Relaxed structures: BaZn3Ga

Films of BaZn3Ga with (100) faces were cut to different thicknesses. Each has the bulk's composition, and bare surfaces. The in-plane lattice was held at the bulk's, and all atoms relaxed.

BaZn3Ga (I4mm), relaxed in PBEsol:
{"group": "I4mm", "cell": {"a": 4.492, "c": 10.472}, "sites": [["Ba", "2a", 0, 0, 0.9986], ["Ga", "2a", 0, 0, 0.3754], ["Zn", "2a", 0, 0, 0.6247], ["Zn", "4b", 0, 0.5, 0.2514]]}

BaZn3Ga (I4mm), relaxed in r2SCAN+D3(BJ)-ATM+SOC:
{"group": "I4mm", "cell": {"a": 4.492, "c": 10.674}, "sites": [["Ba", "2a", 0, 0, 0.9991], ["Ga", "2a", 0, 0, 0.3735], ["Zn", "2a", 0, 0, 0.6254], ["Zn", "4b", 0, 0.5, 0.2517]]}

The (100) surface of BaZn3Ga (I4mm), 4.5 Å film, relaxed in r2SCAN:
10
Lattice="4.5159 0 0 0 10.7413 0 0 0 15.2459" pbc="T T F"
Ba 2.258 5.224 6.309
Zn 2.258 9.581 6.49
Zn 0 8.259 6.568
Ga 2.258 1.303 6.77
Zn 0 2.47 6.925
Zn 2.258 7.841 8.321
Ga 0 6.673 8.476
Zn 2.258 2.889 8.678
Zn 0 4.211 8.756
Ba 0 10.595 8.937

The (100) surface of BaZn3Ga (I4mm), 4.5 Å film, relaxed in PBEsol:
10
Lattice="4.4915 0 0 0 10.4724 0 0 0 15.2459" pbc="T T F"
Ba 2.246 5.193 6.41
Zn 2.246 9.249 6.515
Ga 2.246 1.276 6.61
Zn 0 8.013 6.616
Zn 0 2.434 6.706
Zn 2.246 7.67 8.54
Zn 2.246 2.777 8.63
Ga 0 6.513 8.636
Zn 0 4.013 8.731
Ba 0 10.429 8.836

The (100) surface of BaZn3Ga (I4mm), 4.5 Å film, relaxed in r2SCAN+D3(BJ)-ATM+SOC:
10
Lattice="4.4905 0 0 0 10.6822 0 0 0 15.2459" pbc="T T F"
Ba 2.245 5.206 6.296
Zn 2.245 9.52 6.485
Zn 0 8.206 6.58
Ga 2.245 1.294 6.749
Zn 0 2.463 6.914
Zn 2.245 7.804 8.332
Ga 0 6.635 8.496
Zn 2.245 2.865 8.666
Zn 0 4.179 8.761
Ba 0 10.547 8.95

The (100) surface of BaZn3Ga (I4mm), 6.7 Å film, relaxed in r2SCAN:
15
Lattice="4.5159 0 0 0 10.7413 0 0 0 17.4918" pbc="T T F"
Ba 2.258 5.273 6.314
Ga 2.258 1.527 6.363
Zn 0 2.597 6.469
Zn 2.258 9.559 6.683
Zn 0 8.121 6.966
Ba 0 0.148 8.746
Zn 2.258 2.732 8.746
Zn 0 3.868 8.746
Ga 0 6.354 8.746
Zn 2.258 7.883 8.746
Zn 0 8.121 10.526
Zn 2.258 9.559 10.808
Zn 0 2.597 11.023
Ga 2.258 1.527 11.129
Ba 2.258 5.273 11.178

The (100) surface of BaZn3Ga (I4mm), 6.7 Å film, relaxed in PBEsol:
15
Lattice="4.4915 0 0 0 10.4724 0 0 0 17.4918" pbc="T T F"
Ba 2.246 5.156 6.338
Ga 2.246 1.481 6.362
Zn 0 2.552 6.447
Zn 2.246 9.333 6.694
Zn 0 7.921 6.946
Ba 0 0.143 8.746
Zn 2.246 2.635 8.746
Zn 0 3.738 8.746
Ga 0 6.18 8.746
Zn 2.246 7.678 8.746
Zn 0 7.921 10.545
Zn 2.246 9.333 10.797
Zn 0 2.552 11.045
Ga 2.246 1.481 11.13
Ba 2.246 5.156 11.154

The (100) surface of BaZn3Ga (I4mm), 6.7 Å film, relaxed in r2SCAN+D3(BJ)-ATM+SOC:
15
Lattice="4.4905 0 0 0 10.6822 0 0 0 17.4918" pbc="T T F"
Ba 2.245 5.251 6.312
Ga 2.245 1.51 6.368
Zn 0 2.584 6.481
Zn 2.245 9.506 6.682
Zn 0 8.076 6.967
Ba 0 0.145 8.746
Zn 2.245 2.718 8.746
Zn 0 3.852 8.746
Ga 0 6.319 8.746
Zn 2.245 7.839 8.746
Zn 0 8.076 10.525
Zn 2.245 9.506 10.81
Zn 0 2.584 11.011
Ga 2.245 1.51 11.124
Ba 2.245 5.251 11.18

The (100) surface of BaZn3Ga (I4mm), 9.0 Å film, relaxed in r2SCAN:
20
Lattice="4.5159 0 0 0 10.7413 0 0 0 19.7377" pbc="T T F"
Ba 2.258 5.297 6.322
Ga 2.258 1.638 6.546
Zn 0 2.618 6.465
Zn 2.258 9.518 6.526
Zn 0 8.173 6.645
Ga 0 6.542 8.593
Ba 0 0.019 8.684
Zn 0 3.94 8.718
Zn 2.258 7.924 8.759
Zn 2.258 2.635 9.023
Zn 0 8.006 10.714
Zn 0 2.553 10.979
Zn 2.258 9.311 11.02
Ga 2.258 1.171 11.145
Ba 2.258 5.389 11.054
Zn 2.258 2.803 13.093
Zn 0 4.147 13.212
Ga 0 7.008 13.192
Zn 2.258 7.989 13.273
Ba 0 10.668 13.416

The (100) surface of BaZn3Ga (I4mm), 9.0 Å film, relaxed in PBEsol:
20
Lattice="4.4915 0 0 0 10.4724 0 0 0 19.7377" pbc="T T F"
Ba 2.246 5.175 6.376
Ga 2.246 1.527 6.517
Zn 0 2.562 6.505
Zn 2.246 9.278 6.549
Zn 0 7.959 6.646
Ga 0 6.388 8.648
Ba 0 0.011 8.682
Zn 0 3.859 8.729
Zn 2.246 7.74 8.771
Zn 2.246 2.596 8.96
Zn 0 7.832 10.777
Zn 0 2.503 10.967
Zn 2.246 9.095 11.009
Ga 2.246 1.152 11.09
Ba 2.246 5.247 11.055
Zn 2.246 2.723 13.091
Zn 0 4.042 13.188
Ga 0 6.763 13.221
Zn 2.246 7.798 13.233
Ba 0 10.411 13.362

The (100) surface of BaZn3Ga (I4mm), 9.0 Å film, relaxed in r2SCAN+D3(BJ)-ATM+SOC:
20
Lattice="4.4905 0 0 0 10.6822 0 0 0 19.7377" pbc="T T F"
Ba 2.245 5.276 6.327
Ga 2.245 1.608 6.543
Zn 0 2.607 6.485
Zn 2.245 9.468 6.532
Zn 0 8.121 6.657
Ga 0 6.505 8.61
Ba 0 0.014 8.688
Zn 0 3.927 8.723
Zn 2.245 7.882 8.769
Zn 2.245 2.627 9.014
Zn 0 7.969 10.724
Zn 0 2.541 10.968
Zn 2.245 9.268 11.014
Ga 2.245 1.164 11.128
Ba 2.245 5.355 11.05
Zn 2.245 2.78 13.08
Zn 0 4.127 13.206
Ga 0 6.949 13.194
Zn 2.245 7.948 13.253
Ba 0 10.617 13.41
